Relaxed structures: LaY3O6

In LaY3O6, one La atom in 4 was replaced by Sr, Lu or Hf. All runs used one cell of 40 atoms, in which the atoms and the lattice relaxed.

LaY3O6 (R3), relaxed in r2SCAN:
{"group": "R3", "cell": {"a": 5.894, "c": 15.162}, "sites": [["La", "3a", 0, 0, 0.6304], ["O", "9b", 0.0378, 0.3629, 0.4205], ["O", "9b", 0.0658, 0.6962, 0.9177], ["Y", "3a", 0, 0, 0.142], ["Y", "3a", 0, 0, 0.3588], ["Y", "3a", 0, 0, 0.8541]]}

Sr substituting for La in LaY3O6 (R3), 1 in 4, spin-polarized, relaxed in r2SCAN:
{"group": "R3", "cell": {"a": 11.787, "c": 15.189}, "sites": [["La", "9b", 0.1677, 0.3355, 0.7034], ["O", "9b", 0.0192, 0.3372, 0.5804], ["O", "9b", 0.0195, 0.8374, 0.5804], ["O", "9b", 0.0331, 0.6838, 0.0815], ["O", "9b", 0.0336, 0.1837, 0.0814], ["O", "9b", 0.1459, 0.4596, 0.0833], ["O", "9b", 0.1476, 0.0129, 0.7498], ["O", "9b", 0.156, 0.1503, 0.2418], ["O", "9b", 0.1626, 0.6818, 0.58], ["Sr", "3a", 0, 0, 0.3692], ["Y", "3a", 0, 0, 0.1488], ["Y", "3a", 0, 0, 0.6416], ["Y", "3a", 0, 0, 0.8594], ["Y", "9b", 0.0007, 0.4995, 0.1461], ["Y", "9b", 0.167, 0.8328, 0.1911], ["Y", "9b", 0.1681, 0.8318, 0.9745]]}

Sr substituting for La in LaY3O6 (R3), 1 in 4, spin-polarized, relaxed in PBEsol:
{"group": "R3", "cell": {"a": 11.715, "c": 15.052}, "sites": [["La", "9b", 0.1678, 0.3356, 0.703], ["O", "9b", 0.0197, 0.3366, 0.5808], ["O", "9b", 0.02, 0.8371, 0.5808], ["O", "9b", 0.0334, 0.6843, 0.0814], ["O", "9b", 0.0337, 0.1841, 0.0814], ["O", "9b", 0.1463, 0.4597, 0.0832], ["O", "9b", 0.1471, 0.0125, 0.7499], ["O", "9b", 0.1553, 0.15, 0.242], ["O", "9b", 0.163, 0.6827, 0.5805], ["Sr", "3a", 0, 0, 0.3692], ["Y", "3a", 0, 0, 0.1483], ["Y", "3a", 0, 0, 0.6414], ["Y", "3a", 0, 0, 0.8597], ["Y", "9b", 0.0007, 0.4994, 0.1455], ["Y", "9b", 0.1671, 0.8328, 0.1913], ["Y", "9b", 0.1681, 0.3364, 0.9741]]}

Lu substituting for La in LaY3O6 (R3), 1 in 4, relaxed in r2SCAN:
{"group": "R3", "cell": {"a": 11.72, "c": 15.116}, "sites": [["La", "9b", 0.0021, 0.5016, 0.3691], ["Lu", "3a", 0, 0, 0.3577], ["O", "9b", 0.0009, 0.8554, 0.2497], ["O", "9b", 0.0179, 0.3371, 0.5785], ["O", "9b", 0.0196, 0.8346, 0.5826], ["O", "9b", 0.0319, 0.687, 0.084], ["O", "9b", 0.0336, 0.1884, 0.0833], ["O", "9b", 0.1516, 0.0196, 0.7472], ["O", "9b", 0.1597, 0.679, 0.5787], ["O", "9b", 0.1698, 0.485, 0.0821], ["Y", "3a", 0, 0, 0.1445], ["Y", "3a", 0, 0, 0.6388], ["Y", "3a", 0, 0, 0.8568], ["Y", "9b", 0.0052, 0.503, 0.1444], ["Y", "9b", 0.1664, 0.8321, 0.1923], ["Y", "9b", 0.1685, 0.8307, 0.9755]]}

Lu substituting for La in LaY3O6 (R3), 1 in 4, relaxed in PBEsol:
{"group": "R3", "cell": {"a": 11.653, "c": 14.983}, "sites": [["La", "9b", 0.0019, 0.5014, 0.3687], ["Lu", "3a", 0, 0, 0.358], ["O", "9b", 0.0011, 0.8558, 0.2498], ["O", "9b", 0.0185, 0.3369, 0.579], ["O", "9b", 0.0201, 0.8344, 0.5827], ["O", "9b", 0.0319, 0.6872, 0.0839], ["O", "9b", 0.0337, 0.1888, 0.0833], ["O", "9b", 0.1511, 0.0192, 0.7471], ["O", "9b", 0.1602, 0.68, 0.5791], ["O", "9b", 0.1696, 0.4843, 0.0823], ["Y", "3a", 0, 0, 0.1441], ["Y", "3a", 0, 0, 0.6384], ["Y", "3a", 0, 0, 0.8569], ["Y", "9b", 0.0049, 0.5028, 0.1439], ["Y", "9b", 0.1664, 0.8322, 0.1925], ["Y", "9b", 0.1684, 0.8306, 0.9751]]}

Hf substituting for La in LaY3O6 (R3), 1 in 4, spin-polarized, relaxed in r2SCAN:
{"group": "R3", "cell": {"a": 11.743, "c": 14.908}, "sites": [["Hf", "3a", 0, 0, 0.3654], ["La", "9b", 0.0041, 0.5015, 0.3701], ["O", "9b", 0.0048, 0.8585, 0.2569], ["O", "9b", 0.02, 0.3389, 0.5767], ["O", "9b", 0.0203, 0.8291, 0.5838], ["O", "9b", 0.0325, 0.6912, 0.0856], ["O", "9b", 0.0329, 0.1881, 0.0858], ["O", "9b", 0.1536, 0.0234, 0.7423], ["O", "9b", 0.1601, 0.6775, 0.576], ["O", "9b", 0.1715, 0.4896, 0.0776], ["Y", "3a", 0, 0, 0.1492], ["Y", "3a", 0, 0, 0.6286], ["Y", "3a", 0, 0, 0.8522], ["Y", "9b", 0.0007, 0.5007, 0.8618], ["Y", "9b", 0.0046, 0.5048, 0.143], ["Y", "9b", 0.1668, 0.8306, 0.9752]]}

Hf substituting for La in LaY3O6 (R3), 1 in 4, spin-polarized, relaxed in PBEsol:
{"group": "R3", "cell": {"a": 11.65, "c": 14.905}, "sites": [["Hf", "3a", 0, 0, 0.3538], ["La", "9b", 0.0031, 0.5013, 0.3684], ["O", "9b", 0.0042, 0.8602, 0.2546], ["O", "9b", 0.0179, 0.3373, 0.5778], ["O", "9b", 0.0213, 0.8348, 0.5823], ["O", "9b", 0.0321, 0.6896, 0.0855], ["O", "9b", 0.034, 0.1908, 0.0845], ["O", "9b", 0.1523, 0.0215, 0.7455], ["O", "9b", 0.1601, 0.6801, 0.5783], ["O", "9b", 0.1699, 0.0164, 0.4133], ["Y", "3a", 0, 0, 0.1444], ["Y", "3a", 0, 0, 0.636], ["Y", "3a", 0, 0, 0.856], ["Y", "9b", 0.0001, 0.5019, 0.8614], ["Y", "9b", 0.0061, 0.5038, 0.1429], ["Y", "9b", 0.1672, 0.8301, 0.9754]]}
